Relaxed structures: Ga3PAsSb

One point defect at a time was put into Ga3PAsSb: As-on-P antisite; As-on-Ga antisite (next to 1 P and 3 Sb); Sb vacancy. The perfect cell has 24 atoms. Its lattice was held, and the atoms relaxed.

Ga3PAsSb (Pmn21), relaxed in r2SCAN (VASP):
{"group": "Pmn2_1", "cell": {"a": 4.068, "b": 12.223, "c": 5.722}, "sites": [["As", "2a", 0, 0.4199, 0.752], ["Ga", "2a", 0, 0.2628, 0.0214], ["Ga", "2a", 0, 0.5843, 0.0036], ["Ga", "2a", 0, 0.8991, 0.9733], ["P", "2a", 0, 0.7376, 0.7489], ["Sb", "2a", 0, 0.0884, 0.7507]]}

Ga3PAsSb (Pmn21), relaxed in PBEsol (VASP):
{"group": "Pmn2_1", "cell": {"a": 4.057, "b": 12.198, "c": 5.704}, "sites": [["As", "2a", 0, 0.4198, 0.7521], ["Ga", "2a", 0, 0.2626, 0.0221], ["Ga", "2a", 0, 0.5844, 0.0038], ["Ga", "2a", 0, 0.8988, 0.9725], ["P", "2a", 0, 0.7374, 0.7484], ["Sb", "2a", 0, 0.0882, 0.7511]]}

A neutral As-on-P antisite in Ga3PAsSb (Pmn21), 24-atom cell, relaxed in r2SCAN (VASP):
24
Lattice="-4.0682 0 -5.7216 4.0682 0 -5.7216 0 -12.2229 0" pbc="T T T"
Ga -0.003 -1.24 -11.294
Sb -0.004 -11.157 -10.014
As -0.002 -7.07 -10.024
P -0.001 -3.208 -10.009
Ga 2.034 -11.062 -8.446
Ga -2.034 -10.99 -8.423
As -2.034 -5.125 -7.163
As 2.034 -5.113 -7.168
Sb -2.034 -1.081 -7.154
Sb 2.034 -1.115 -7.155
P -2.034 -9.012 -7.144
As 2.034 -9.019 -7.141
Ga -0.049 -9.009 -5.808
Ga 0.006 -5.073 -5.752
Ga 0.003 -1.24 -5.573
Sb 0.004 -11.157 -4.293
As 0.002 -7.07 -4.303
P 0.001 -3.208 -4.288
Ga -2.034 -3.215 -2.998
Ga 2.034 -3.209 -2.986
Ga -2.034 -7.085 -2.909
Ga 2.034 -7.133 -2.876
Ga 0.049 -9.009 -0.087
Ga -0.006 -5.073 -0.03

A neutral As-on-P antisite in Ga3PAsSb (Pmn21), 24-atom cell, relaxed in PBEsol (VASP):
24
Lattice="-4.0574 0 -5.7038 4.0574 0 -5.7038 0 -12.1979 0" pbc="T T T"
Ga -0.003 -1.24 -11.256
Sb -0.005 -11.138 -9.986
As -0.002 -7.054 -9.993
P -0.001 -3.203 -9.976
Ga -2.029 -10.964 -8.393
Ga 2.029 -11.041 -8.417
P -2.029 -8.992 -7.12
As 2.029 -9.001 -7.115
As -2.029 -5.113 -7.142
As 2.029 -5.1 -7.145
Sb -2.029 -1.077 -7.135
Sb 2.029 -1.113 -7.134
Ga -0.051 -8.992 -5.789
Ga 0.005 -5.06 -5.735
Ga 0.003 -1.24 -5.553
Sb 0.005 -11.138 -4.282
As 0.002 -7.054 -4.289
P 0.001 -3.203 -4.272
Ga -2.029 -3.208 -2.992
Ga 2.029 -3.2 -2.982
Ga -2.029 -7.071 -2.899
Ga 2.029 -7.12 -2.869
Ga 0.051 -8.992 -0.086
Ga -0.005 -5.06 -0.032

A neutral As-on-Ga antisite (next to 1 P and 3 Sb) in Ga3PAsSb (Pmn21), 24-atom cell, relaxed in r2SCAN (VASP):
24
Lattice="-4.0682 0 -5.7216 4.0682 0 -5.7216 0 -12.2229 0" pbc="T T T"
Ga 0.01 -1.281 -11.31
Sb -0.042 -11.16 -10.088
As 0.014 -7.072 -10.003
P 0.003 -3.228 -10.008
Ga -2.034 -10.991 -8.418
As 2.034 -10.96 -8.358
P -2.034 -9.007 -7.152
As -2.034 -5.135 -7.165
Sb 2.034 -1.237 -7.155
Sb -2.034 -1.093 -7.177
As 2.034 -5.12 -7.147
P 2.034 -8.825 -7.045
Ga -0.019 -8.96 -5.836
Ga -0.002 -5.087 -5.748
Ga -0.01 -1.281 -5.588
Sb 0.042 -11.16 -4.367
As -0.014 -7.072 -4.281
P -0.003 -3.228 -4.286
Ga -2.034 -3.288 -3.015
Ga 2.034 -3.229 -2.998
Ga -2.034 -7.08 -2.864
Ga 2.034 -7.133 -2.89
Ga 0.019 -8.96 -0.115
Ga 0.002 -5.087 -0.027

A neutral As-on-Ga antisite (next to 1 P and 3 Sb) in Ga3PAsSb (Pmn21), 24-atom cell, relaxed in PBEsol (VASP):
24
Lattice="-4.0574 0 -5.7038 4.0574 0 -5.7038 0 -12.1979 0" pbc="T T T"
Ga 0.002 -1.273 -11.248
Sb -0.101 -11.126 -10.044
As -0.006 -7.059 -9.984
P -0.009 -3.224 -9.97
As 2.029 -10.94 -8.389
Ga -2.029 -10.963 -8.312
P -2.029 -8.971 -7.102
P 2.029 -8.874 -7.09
As -2.029 -5.116 -7.132
As 2.029 -5.118 -7.139
Sb 2.029 -1.208 -7.137
Sb -2.029 -1.1 -7.125
Ga -0.003 -8.947 -5.831
Ga 0.005 -5.068 -5.733
Ga -0.002 -1.273 -5.544
Sb 0.101 -11.126 -4.34
As 0.006 -7.059 -4.28
P 0.009 -3.224 -4.266
Ga -2.029 -3.274 -3.026
Ga 2.029 -3.22 -2.984
Ga -2.029 -7.085 -2.895
Ga 2.029 -7.114 -2.866
Ga 0.003 -8.947 -0.127
Ga -0.005 -5.068 -0.03

A neutral Sb vacancy in Ga3PAsSb (Pmn21), 24-atom cell, relaxed in r2SCAN (VASP):
23
Lattice="-4.0682 0 -5.7216 4.0682 0 -5.7216 0 -12.2229 0" pbc="T T T"
Ga 0 -5.117 -11.415
As 0 -7.163 -9.961
P 0 -3.207 -9.948
Ga -1.53 -10.937 -8.768
Ga 1.53 -10.937 -8.768
Ga -2.061 -7.168 -8.525
Ga 2.061 -7.168 -8.525
P -1.98 -9.117 -7.154
P 1.98 -9.117 -7.154
Sb -1.95 -0.937 -7.178
Sb 1.95 -0.937 -7.178
As -2.023 -5.135 -7.111
As 2.023 -5.135 -7.111
Ga 0 -9.074 -5.762
Ga 0 -5.082 -5.663
Ga 0 -1.183 -5.477
As 0 -7.109 -4.253
P 0 -3.19 -4.23
Sb 0 -11.138 -4.122
Ga -2.009 -3.175 -2.899
Ga 2.009 -3.175 -2.899
Ga 0 -8.879 -0.289
Ga 0 -1.45 -0.075

A neutral Sb vacancy in Ga3PAsSb (Pmn21), 24-atom cell, relaxed in PBEsol (VASP):
23
Lattice="-4.0574 0 -5.7038 4.0574 0 -5.7038 0 -12.1979 0" pbc="T T T"
Ga 0 -5.101 -11.376
As 0 -7.158 -9.928
P 0 -3.182 -9.922
Ga -1.496 -10.906 -8.774
Ga 1.496 -10.906 -8.774
Ga -2.056 -7.165 -8.489
Ga 2.056 -7.165 -8.489
Sb -1.935 -0.91 -7.17
Sb 1.935 -0.91 -7.17
P -1.971 -9.122 -7.134
P 1.971 -9.122 -7.134
As -2.016 -5.123 -7.087
As 2.016 -5.123 -7.087
Ga 0 -9.072 -5.741
Ga 0 -5.072 -5.639
Ga 0 -1.175 -5.451
As 0 -7.103 -4.237
P 0 -3.18 -4.214
Sb 0 -11.12 -4.078
Ga -2.006 -3.159 -2.889
Ga 2.006 -3.159 -2.889
Ga 0 -8.912 -0.267
Ga 0 -1.406 -0.075
